Orthorhombic Sc2In3AlN6 from first principles

Sc2In3AlN6 was built from Sc2In3AlN6 (Pmmm; itself made from ScN by substitution) by rearranging the Al and Sc atoms into a pattern of space group Fmmm.

VASP relaxed the cell in r2SCAN, with PBE PAW potentials (N, Al, Sc_sv, In_d), a 520 eV cutoff, Gaussian smearing of 0.02 eV. That geometry also served for the hybrid PBE0 (VASP). A copy was also relaxed with PBE (Quantum ESPRESSO).

Computing times, on virtual CPUs of a shared server
Method | k-points | One run
r2SCAN (VASP) | 4×4×4 | not given
PBE (Quantum ESPRESSO) | 4×4×4 | 4.1 min on 8 CPUs
PBE0 (VASP) | 2×2×2 | not given
One run is the wall time to compute the 24-atom cell from scratch, at fixed geometry with those k-points, plus any analysis of its bands, orbitals and charges, which differs between methods.

A machine-learned potential finds that this structure, once disturbed, distorts and gains at least 6 meV per atom.

data_Sc2In3AlN6
_symmetry_space_group_name_H-M 'Fmmm'
_symmetry_Int_Tables_number 69
_cell_length_a 6.423
_cell_length_b 9.037
_cell_length_c 19.266
_cell_angle_alpha 90
_cell_angle_beta 90
_cell_angle_gamma 90
loop_
_atom_site_label
_atom_site_fract_x
_atom_site_fract_y
_atom_site_fract_z
N1 0.2442 0 0.0866
N2 0 0.2518 0
N3 0 0.2312 0.1669
N4 0.25 0 0.25
Al1 0 0 0.163
Sc1 0 0 0.3296
Sc2 0 0 0
Sc3 0 0 0.5
In1 0.25 0.25 0.25
In2 0.25 0.25 0.0842

At 0 K, the machine-learned potential PET-MAD-S 1.6 finds it unstable, with imaginary vibration at the zone centre (down to 215i cm⁻¹). In r2SCAN another ordering, of space group Fmmm, lies 4 meV/atom lower.

Method | Band gap (eV) | Formation energy (eV/atom) | Volume per atom (Å³) | Harmonic-mean electron mass (m_e)
r2SCAN | 1.31 | −0.833 | 11.65 | 0.158
PBE0 | 2.63 | n/a | n/a | n/a
PBE | 0.71 | −0.558 | 11.84 | n/a

In r2SCAN the gap is indirect; the valence edge is mainly N p; the conduction edge is mainly In s and N s.